Relaxed structures: ZrNbSi2

Films of ZrNbSi2 with (11-20) faces were cut to different thicknesses. Each has the bulk's composition, and bare surfaces. Indices refer to the conventional cell of the ordered crystal (R-3m). On the cubic axes of the simpler crystal in which Nb and Zr aren't told apart, (11-20) is of the type {110}. The in-plane lattice was held at the bulk's, and all atoms relaxed.

ZrNbSi2 (R-3m), relaxed in PBE (VASP):
{"group": "R-3m", "cell": {"a": 3.712, "c": 18.342}, "sites": [["Nb", "3b", 0, 0, 0.5], ["Si", "6c", 0, 0, 0.2456], ["Zr", "3a", 0, 0, 0]]}

The (11-20) surface of ZrNbSi2 (R-3m), 3.7 Å film, relaxed in PBE (VASP):
8
Lattice="6.4786 0.0004 0 -2.1268 6.0667 0 0 0 14.8561" pbc="T T F"
Si 1.178 1.411 6.274
Si 3.174 4.656 6.274
Zr -1.063 3.033 6.763
Nb 3.239 0 7.038
Nb 2.176 3.034 7.818
Zr 0 0 8.093
Si 4.238 1.623 8.582
Si 0.114 4.444 8.582

The (11-20) surface of ZrNbSi2 (R-3m), 5.6 Å film, relaxed in PBE (VASP):
12
Lattice="6.4786 0.0004 0 -2.1268 6.0667 0 0 0 16.7121" pbc="T T F"
Si 1.225 1.53 6.332
Si 3.127 4.538 6.332
Zr -1.063 3.033 6.6
Nb 3.239 0 6.782
Zr 0 0 8.356
Si 4.287 1.564 8.356
Nb 2.176 3.034 8.356
Si 0.064 4.503 8.356
Nb 3.239 0 9.93
Zr -1.063 3.033 10.112
Si 1.225 1.53 10.38
Si 3.127 4.538 10.38

The (11-20) surface of ZrNbSi2 (R-3m), 7.4 Å film, relaxed in PBE (VASP):
16
Lattice="6.4786 0.0004 0 -2.1268 6.0667 0 0 0 18.5682" pbc="T T F"
Si 1.236 1.505 6.273
Si 3.116 4.562 6.273
Zr -1.063 3.033 6.735
Nb 3.239 0 6.896
Zr 0 0 8.219
Nb 2.176 3.034 8.191
Si 4.262 1.51 8.514
Si 0.09 4.557 8.514
Si 1.153 1.524 10.054
Si 3.198 4.543 10.054
Zr -1.063 3.033 10.349
Nb 3.239 0 10.377
Nb 2.176 3.034 11.672
Zr 0 0 11.833
Si 4.18 1.529 12.295
Si 0.172 4.538 12.295
